Crystal record: GaSbTe3 (Cc)

This crystal was built from BiSbTe3 (Cc; itself made from Sb2Te3 by substitution) by replacing Bi by Ga.

Method
We optimised the atoms and lattice with plane-wave PBE in VASP, keeping the symmetry. For comparison we relaxed it with the machine-learned potential SevenNet-l3i5.

Computing times, on virtual CPUs of a shared server
Method | k-points | One run
PBE (VASP) | 4×4×3 | 3.9 min on 1 CPU
SevenNet-l3i5 | n/a | under 1 s on 1 CPU
One run is the wall time to compute the 10-atom cell from scratch, at fixed geometry with those k-points, plus any analysis of its bands, orbitals and charges, which differs between methods.

An atom moved by 0.9 Å as the cell relaxed, so its bonds may not be those that it was built with. A machine-learned potential finds that this structure, once disturbed, distorts and gains at least 7 meV per atom. Spin-orbit coupling is left out of the properties listed below, though the crystal holds Te.

Properties
Property | Method and value
Band gap (eV) | PBE gives 0.65
Formation energy (eV/atom) | PBE gives −0.150, SevenNet-l3i5 gives −0.156
Volume per atom (Å³) | PBE gives 36.02, SevenNet-l3i5 gives 35.99
Bulk modulus (GPa) | SevenNet-l3i5 gives 13
Harmonic-mean electron mass (m_e) | PBE gives 0.583

In PBE the gap is direct; the valence edge is mainly Te p; the conduction edge is mainly Sb p and Te p.

Stability
At 0 K, SevenNet-l3i5 finds a vibration that is very soft or unstable.

Structure
The crystal is monoclinic (Cc). Its primitive cell in fractional coordinates:
a, b, c = 7.199, 7.199, 7.842 Å; α, β, γ = 103.59°, 103.59°, 67.52°
Sb 0.198 0.4615 0.2661
Sb 0.4615 0.198 0.7661
Te 0.7853 0.8599 0.0994
Te 0.2481 0.0866 0.3941
Te 0.0866 0.2481 0.8941
Te 0.8599 0.7853 0.5994
Te 0.4029 0.5866 0.6858
Te 0.5866 0.4029 0.1858
Ga 0.5906 0.7805 0.3047
Ga 0.7805 0.5906 0.8047

Ga has 4 Te at 2.64 to 2.71 Å; Sb has 6 Te at 2.86 to 3.74 Å.